Computed properties of Hf2ZrTi3Sn3 (Amm2)

Hf2ZrTi3Sn3 was derived from ZrTiSn (P-62m) by replacing 66.7% of the Zr by Hf in an ordered pattern.

How was it computed?
r2SCAN: meta-GGA DFT (our DFT code), gave the structure
HSE06: hybrid DFT (our DFT code), at the r2SCAN geometry
PBEsol: plane-wave DFT (our DFT code), relaxed for itself
MACE-MPA-0: machine-learned potential, relaxed for itself

Computing times, on virtual CPUs of a shared AMD EPYC server
Method | k-points | One run
r2SCAN (our DFT code) | 5×5×8 | 1.7 min on 1 CPU
r2SCAN (VASP) | 5×5×8 | not given
PBEsol (our DFT code) | 5×5×8 | 57 s on 1 CPU
MS-B86bl (VASP) | 5×5×8 | not given
r2SCAN+SOC (our DFT code) | 5×5×8 | 2.6 min on 2 CPUs
HSE06 (our DFT code) | 5×5×8 | 77 s on 8 CPUs
MACE-MPA-0 | n/a | under 1 s on 1 CPU
PBEsol+DMFT (w2dynamics) | 8×6×6 | not given
One run is the wall time to compute the 9-atom cell from scratch, at fixed geometry with those k-points, plus any analysis of its bands, orbitals and charges, which differs between methods. DMFT's k-points and times are for primitive cells, which can have fewer atoms, and one run covers its bands and all the iterations of its loop.

HSE06 tends to make a metal's bands too wide and its moments too large, so a GGA is often nearer to measurement. The density of states is a broadened average over interpolated bands, and can be 20% or more from the value at the Fermi level itself.

What does the calculation predict?
Property | Method and value
Formation energy (eV/atom) | r2SCAN gives −0.435, PBEsol gives −0.446, MACE-MPA-0 gives −0.368
Volume per atom (Å³) | r2SCAN gives 20.56, PBEsol gives 20.04, MACE-MPA-0 gives 20.53
Bulk modulus (GPa) | MACE-MPA-0 gives 118
Density of states within 0.4 eV of E_F (states/eV per atom) | r2SCAN gives 0.64, HSE06 gives 0.47, PBEsol gives 0.71

It has no band gap in r2SCAN. It has none in HSE06 either. Dynamical mean-field theory (PBEsol+DMFT in w2dynamics; U = 3.7 eV and J = 0.57 eV on Ti d) describes the paramagnet at 600 K. Such results depend on U and J. The paramagnet is a Fermi liquid. It has a mass enhancement of 1.2 and no large unscreened d moment.

What is known of its stability?
At 0 K, MACE-MPA-0 finds no imaginary vibration in a supercell of 18 atoms.

Where are the atoms?
The crystal is orthorhombic (Amm2). Its primitive cell in JSON:
{"lattice_angstrom": [[7.4582, -0.0098, 0.0], [-3.7376, 6.4541, 0.0], [0.0, 0.0, 3.8471]], "species": ["Ti", "Ti", "Ti", "Hf", "Hf", "Zr", "Sn", "Sn", "Sn"], "fractional": [[0.9988, 0.2549, 0.5], [0.2549, 0.9988, 0.5], [0.744, 0.744, 0.5], [0.0003, 0.5986, 0.0], [0.5986, 0.0003, 0.0], [0.4035, 0.4035, 0.0], [0.9997, 0.9997, 0.0], [0.6674, 0.3329, 0.5], [0.3329, 0.6674, 0.5]]}